Relaxed structures: ZrNbZn6

In ZrNbZn6, one Zn atom in 24 (next to 4 Nb and 8 Zn) was replaced by Mg or Ag. All runs used one cell of 32 atoms, in which the atoms and the lattice relaxed.

ZrNbZn6 (P4/mmm), relaxed in BEEF-vdW (VASP):
{"group": "P4/mmm", "cell": {"a": 4.025, "c": 8.052}, "sites": [["Nb", "1b", 0, 0, 0.5], ["Zn", "1c", 0.5, 0.5, 0], ["Zn", "1d", 0.5, 0.5, 0.5], ["Zn", "4i", 0, 0.5, 0.258], ["Zr", "1a", 0, 0, 0]]}

Mg substituting for Zn (next to 4 Nb and 8 Zn) in ZrNbZn6 (P4/mmm), 1 in 24, relaxed in r2SCAN (VASP):
{"group": "I4/mmm", "cell": {"a": 7.989, "c": 15.806}, "sites": [["Mg", "2b", 0, 0, 0.5], ["Nb", "8h", 0.2454, 0.2454, 0], ["Zn", "2a", 0, 0, 0], ["Zn", "4c", 0, 0.5, 0], ["Zn", "4d", 0, 0.5, 0.25], ["Zn", "4e", 0, 0, 0.2526], ["Zn", "16n", 0, 0.2487, 0.1217], ["Zn", "16n", 0, 0.2551, 0.379], ["Zr", "8f", 0.25, 0.25, 0.25]]}

Mg substituting for Zn (next to 4 Nb and 8 Zn) in ZrNbZn6 (P4/mmm), 1 in 24, relaxed in PBEsol (VASP):
{"group": "I4/mmm", "cell": {"a": 7.939, "c": 15.702}, "sites": [["Mg", "2b", 0, 0, 0.5], ["Nb", "8h", 0.2452, 0.2452, 0], ["Zn", "2a", 0, 0, 0], ["Zn", "4c", 0, 0.5, 0], ["Zn", "4d", 0, 0.5, 0.25], ["Zn", "4e", 0, 0, 0.2523], ["Zn", "16n", 0, 0.2487, 0.122], ["Zn", "16n", 0, 0.2556, 0.3787], ["Zr", "8f", 0.25, 0.25, 0.25]]}

Mg substituting for Zn (next to 4 Nb and 8 Zn) in ZrNbZn6 (P4/mmm), 1 in 24, relaxed in BEEF-vdW (VASP):
{"group": "I4/mmm", "cell": {"a": 8.097, "c": 16.056}, "sites": [["Mg", "2b", 0, 0, 0.5], ["Nb", "8h", 0.2456, 0.2456, 0], ["Zn", "2a", 0, 0, 0], ["Zn", "4c", 0, 0.5, 0], ["Zn", "4d", 0, 0.5, 0.25], ["Zn", "4e", 0, 0, 0.2512], ["Zn", "16n", 0, 0.2491, 0.1217], ["Zn", "16n", 0, 0.2535, 0.3789], ["Zr", "8f", 0.25, 0.25, 0.25]]}

Ag substituting for Zn (next to 4 Nb and 8 Zn) in ZrNbZn6 (P4/mmm), 1 in 24, relaxed in r2SCAN (VASP):
{"group": "I4/mmm", "cell": {"a": 8.001, "c": 15.761}, "sites": [["Ag", "2b", 0, 0, 0.5], ["Nb", "8h", 0.2438, 0.2438, 0], ["Zn", "2a", 0, 0, 0], ["Zn", "4c", 0, 0.5, 0], ["Zn", "4d", 0, 0.5, 0.25], ["Zn", "4e", 0, 0, 0.2534], ["Zn", "16n", 0, 0.2493, 0.1219], ["Zn", "16n", 0, 0.2517, 0.3802], ["Zr", "8f", 0.25, 0.25, 0.25]]}

Ag substituting for Zn (next to 4 Nb and 8 Zn) in ZrNbZn6 (P4/mmm), 1 in 24, relaxed in PBEsol (VASP):
{"group": "I4/mmm", "cell": {"a": 7.945, "c": 15.671}, "sites": [["Ag", "2b", 0, 0, 0.5], ["Nb", "8h", 0.2438, 0.2438, 0], ["Zn", "2a", 0, 0, 0], ["Zn", "4c", 0, 0.5, 0], ["Zn", "4d", 0, 0.5, 0.25], ["Zn", "4e", 0, 0, 0.2527], ["Zn", "16n", 0, 0.2495, 0.1222], ["Zn", "16n", 0, 0.2513, 0.38], ["Zr", "8f", 0.25, 0.25, 0.25]]}

Ag substituting for Zn (next to 4 Nb and 8 Zn) in ZrNbZn6 (P4/mmm), 1 in 24, relaxed in BEEF-vdW (VASP):
{"group": "I4/mmm", "cell": {"a": 8.114, "c": 16.007}, "sites": [["Ag", "2b", 0, 0, 0.5], ["Nb", "8h", 0.2437, 0.2437, 0], ["Zn", "2a", 0, 0, 0], ["Zn", "4c", 0, 0.5, 0], ["Zn", "4d", 0, 0.5, 0.25], ["Zn", "4e", 0, 0, 0.2521], ["Zn", "16n", 0, 0.2493, 0.1219], ["Zn", "16n", 0, 0.2515, 0.38], ["Zr", "8f", 0.25, 0.25, 0.25]]}
